Relaxed structures: RbKSb2S4

One point defect at a time was put into RbKSb2S4: Rb vacancy; S interstitial. The perfect cell has 32 atoms. Its lattice was held, and the atoms relaxed.

RbKSb2S4 (C2), relaxed in PBEsol:
{"group": "C2", "cell": {"a": 8.872, "b": 9.341, "c": 6.858, "beta": 121.19}, "sites": [["K", "2b", 0, 0.7134, 0.5], ["Rb", "2a", 0, 0.0041, 0], ["S", "4c", 0.2014, 0.4317, 0.4661], ["S", "4c", 0.2026, 0.2859, 0.9688], ["Sb", "2a", 0, 0.4477, 0], ["Sb", "2b", 0, 0.27, 0.5]]}

A neutral Rb vacancy in RbKSb2S4 (C2), 32-atom cell, relaxed in PBEsol:
{"group": "C2", "cell": {"a": 19.822, "b": 9.341, "c": 11.866, "beta": 117.72}, "sites": [["K", "4c", 0.1188, 0.7236, 0.8833], ["K", "4c", 0.1246, 0.2091, 0.3657], ["Rb", "2b", 0, 0.5022, 0.5], ["Rb", "4c", 0.2499, 0.005, 0.7573], ["S", "4c", 0.0127, 0.4333, 0.7807], ["S", "4c", 0.0206, 0.931, 0.2919], ["S", "4c", 0.1083, 0.2851, 0.088], ["S", "4c", 0.1106, 0.7815, 0.5999], ["S", "4c", 0.1359, 0.2757, 0.6475], ["S", "4c", 0.1444, 0.7971, 0.1686], ["S", "4c", 0.2299, 0.4293, 0.9566], ["S", "4c", 0.2396, 0.9377, 0.4781], ["Sb", "2a", 0, 0.4474, 0], ["Sb", "2b", 0, 0.937, 0.5], ["Sb", "4c", 0.1197, 0.2674, 0.8744], ["Sb", "4c", 0.1316, 0.7753, 0.3812], ["Sb", "4c", 0.2408, 0.4442, 0.7388]]}

A neutral Rb vacancy in RbKSb2S4 (C2), 32-atom cell, relaxed in r2SCAN:
{"group": "C2", "cell": {"a": 20.003, "b": 9.527, "c": 11.939, "beta": 117.35}, "sites": [["K", "4c", 0.1181, 0.7237, 0.8823], ["K", "4c", 0.1252, 0.209, 0.3664], ["Rb", "2b", 0, 0.5019, 0.5], ["Rb", "4c", 0.2483, 0.0051, 0.7562], ["S", "4c", 0.0143, 0.4305, 0.7825], ["S", "4c", 0.0219, 0.9308, 0.2927], ["S", "4c", 0.1072, 0.2894, 0.0876], ["S", "4c", 0.1088, 0.7825, 0.5993], ["S", "4c", 0.1376, 0.2791, 0.6478], ["S", "4c", 0.1459, 0.7964, 0.1691], ["S", "4c", 0.2287, 0.4279, 0.9559], ["S", "4c", 0.2373, 0.934, 0.4763], ["Sb", "2a", 0, 0.4481, 0], ["Sb", "2b", 0, 0.9338, 0.5], ["Sb", "4c", 0.12, 0.2692, 0.8772], ["Sb", "4c", 0.1307, 0.7768, 0.378], ["Sb", "4c", 0.2411, 0.4423, 0.7398]]}

A neutral S interstitial in RbKSb2S4 (C2), 32-atom cell, relaxed in PBEsol:
33
Lattice="0 9.3411 0 -7.9887 -4.6706 5.8656 1.7672 0 11.734" pbc="T T T"
S 0.163 3.976 2.749
Sb -1.793 2.516 2.94
K -1.769 6.551 2.916
S -3.691 4.028 3.145
S -5.993 -2.112 5.661
Rb -3.573 0.025 5.749
S -1.676 2.598 5.695
Sb -7.911 -0.576 5.813
Rb -7.955 -4.644 5.914
S -5.539 2.541 6.04
Sb -3.585 4.072 6.022
Rb 0.763 4.713 5.972
S -0.939 7.594 6.112
S -3.627 3.707 8.633
S -1.24 5.276 8.633
S 1.146 8.815 8.583
Sb -5.548 2.232 8.716
Sb -0.901 7.556 8.721
K -5.233 -2.738 8.787
K -0.83 2.112 8.799
S -2.868 -0.434 8.936
S -7.303 3.934 9.005
S -0.799 7.507 11.352
S -5.177 2.558 11.502
Sb -6.909 4.254 11.628
Rb -2.59 4.699 11.63
Sb -2.756 -0.409 11.743
S -4.575 -2.017 11.888
S -0.089 2.63 11.908
S -2.43 -0.714 14.388
K -4.41 1.954 14.612
Sb -4.308 -2.284 14.662
S -6.183 -0.772 14.854

A neutral S interstitial in RbKSb2S4 (C2), 32-atom cell, relaxed in r2SCAN:
33
Lattice="0 9.5266 0 -8.0857 -4.7633 5.8864 1.8076 0 11.8013" pbc="T T T"
S 0.127 4.043 2.744
Sb -1.8 2.568 2.927
K -1.792 6.672 2.922
S -3.712 4.057 3.113
S -6.093 -2.121 5.693
S -1.722 2.672 5.715
Rb -3.621 0.037 5.805
Rb -8.05 -4.725 5.921
S -5.581 2.637 6.041
Sb -3.631 4.148 5.994
Rb 0.809 4.794 5.978
S -0.965 7.71 6.169
S -3.673 3.838 8.642
S 1.112 8.987 8.645
K -5.345 -2.784 8.843
K -0.876 2.152 8.826
Sb -5.581 2.372 8.76
S -0.949 5.417 8.798
Sb -0.892 7.701 8.813
S -2.879 -0.518 8.995
S -7.392 4.013 9.034
S -0.807 7.694 11.461
S -5.289 2.679 11.564
Sb -7.068 4.319 11.673
Rb -2.599 4.792 11.676
Sb -2.778 -0.442 11.85
S -0.056 2.679 11.938
S -4.574 -2.064 11.961
S -2.466 -0.748 14.494
K -4.491 1.985 14.683
Sb -4.302 -2.36 14.765
S -6.198 -0.88 14.902
Sb -6.23 -0.609 17.57
